Relaxed structures: WSeTe

Sheets with different numbers of (001) layers were taken from layered WSeTe, stacked as in the bulk. Indices refer to the conventional cell of the ordered crystal (Pm). On the hexagonal axes of the simpler crystal in which Se and Te aren't told apart, (001) is of the type {0001}. Each sheet stands free in vacuum, and its atoms and in-plane lattice relaxed.

WSeTe (Pm), relaxed in r2SCAN+D3(BJ) (VASP):
{"group": "Pm", "cell": {"a": 5.9, "b": 3.416, "c": 13.815, "beta": 91.75}, "sites": [["Se", "1a", 0.6597, 0, 0.1347], ["Se", "1b", 0.1757, 0.5, 0.3664], ["Se", "1b", 0.8225, 0.5, 0.6297], ["Se", "1b", 0.8375, 0.5, 0.8689], ["Te", "1a", 0.3226, 0, 0.6173], ["Te", "1a", 0.3439, 0, 0.881], ["Te", "1a", 0.6793, 0, 0.3866], ["Te", "1b", 0.1585, 0.5, 0.1154], ["W", "1a", 0.3357, 0, 0.2508], ["W", "1a", 0.6757, 0, 0.7488], ["W", "1b", 0.1545, 0.5, 0.7496], ["W", "1b", 0.8344, 0.5, 0.2508]]}

WSeTe (Pm), relaxed in PBE+D3(BJ) (GPAW):
{"group": "Pm", "cell": {"a": 5.842, "b": 3.384, "c": 13.419, "beta": 91.57}, "sites": [["Se", "1a", 0.66, 0, 0.1289], ["Se", "1b", 0.1744, 0.5, 0.3718], ["Se", "1b", 0.824, 0.5, 0.6246], ["Se", "1b", 0.8368, 0.5, 0.8743], ["Te", "1a", 0.3232, 0, 0.6119], ["Te", "1a", 0.3441, 0, 0.8864], ["Te", "1a", 0.6784, 0, 0.3918], ["Te", "1b", 0.1587, 0.5, 0.1105], ["W", "1a", 0.3357, 0, 0.2509], ["W", "1a", 0.6754, 0, 0.7487], ["W", "1b", 0.1557, 0.5, 0.7499], ["W", "1b", 0.8334, 0.5, 0.2505]]}

WSeTe (Pm), relaxed in LDA (SIESTA):
{"group": "Pm", "cell": {"a": 5.842, "b": 3.387, "c": 13.527, "beta": 91.66}, "sites": [["Se", "1a", 0.6593, 0, 0.13], ["Se", "1b", 0.1747, 0.5, 0.3713], ["Se", "1b", 0.8236, 0.5, 0.6251], ["Se", "1b", 0.8379, 0.5, 0.8731], ["Te", "1a", 0.3232, 0, 0.6125], ["Te", "1a", 0.3446, 0, 0.8853], ["Te", "1a", 0.6785, 0, 0.391], ["Te", "1b", 0.1579, 0.5, 0.1117], ["W", "1a", 0.3353, 0, 0.2511], ["W", "1a", 0.6754, 0, 0.7486], ["W", "1b", 0.1564, 0.5, 0.7495], ["W", "1b", 0.8332, 0.5, 0.2508]]}

A sheet of WSeTe (Pm), 1 layer, relaxed in r2SCAN+D3(BJ) (VASP):
6
Lattice="5.9137 0 0 0 3.4223 0 0 0 16.6831" pbc="T T F"
Te 2.066 0 6.517
Se 5.005 1.711 6.692
W 4.089 0 8.34
W 1.01 1.711 8.34
Se 5.005 1.711 9.988
Te 2.066 0 10.162

A sheet of WSeTe (Pm), 1 layer, relaxed in PBE+D3(BJ) (GPAW):
6
Lattice="5.8598 0 0 0 3.3939 0 0 0 16.6831" pbc="T T F"
Te 2.047 0 6.495
Se 4.959 1.697 6.67
W 4.047 0 8.34
W 1.007 1.697 8.34
Se 4.959 1.697 10.009
Te 2.047 0 10.184

A sheet of WSeTe (Pm), 1 layer, relaxed in LDA (SIESTA):
6
Lattice="5.846 0 0 0 3.3876 0 0 0 16.6831" pbc="T T F"
Te 2.042 0 6.492
Se 4.947 1.694 6.666
W 4.035 0 8.34
W 1.006 1.694 8.34
Se 4.947 1.694 10.013
Te 2.042 0 10.188

A sheet of WSeTe (Pm), 2 layers, relaxed in r2SCAN+D3(BJ) (VASP):
12
Lattice="5.9002 0 0 0 3.4179 0 0 0 23.4087" pbc="T T F"
Te 2.044 0 6.406
Se 4.973 1.709 6.583
W 4.06 0 8.234
W 0.992 1.709 8.229
Se 4.979 1.709 9.881
Te 2.037 0 10.057
Te 4.244 0 13.26
Se 1.281 1.709 13.536
W 2.27 0 15.134
W 5.22 1.709 15.137
Se 4.231 0 16.733
Te 1.291 1.709 17.012

A sheet of WSeTe (Pm), 2 layers, relaxed in PBE+D3(BJ) (GPAW):
12
Lattice="5.8439 0 0 0 3.388 0 0 0 23.4087" pbc="T T F"
Te 2.034 0 6.482
Se 4.934 1.694 6.663
W 4.023 0 8.334
W 1 1.694 8.328
Se 4.942 1.694 10.001
Te 2.025 0 10.181
Te 4.197 0 13.144
Se 1.257 1.694 13.408
W 2.239 0 15.03
W 5.16 1.694 15.041
Se 4.181 0 16.661
Te 1.271 1.694 16.927

A sheet of WSeTe (Pm), 2 layers, relaxed in LDA (SIESTA):
12
Lattice="5.8389 0 0 0 3.3853 0 0 0 23.4087" pbc="T T F"
Te 2.042 0 6.475
Se 4.939 1.693 6.654
W 4.028 0 8.329
W 1.008 1.693 8.323
Se 4.946 1.693 9.999
Te 2.031 0 10.175
Te 4.185 0 13.15
Se 1.249 1.693 13.409
W 2.229 0 15.036
W 5.148 1.693 15.046
Se 4.169 0 16.671
Te 1.26 1.693 16.934
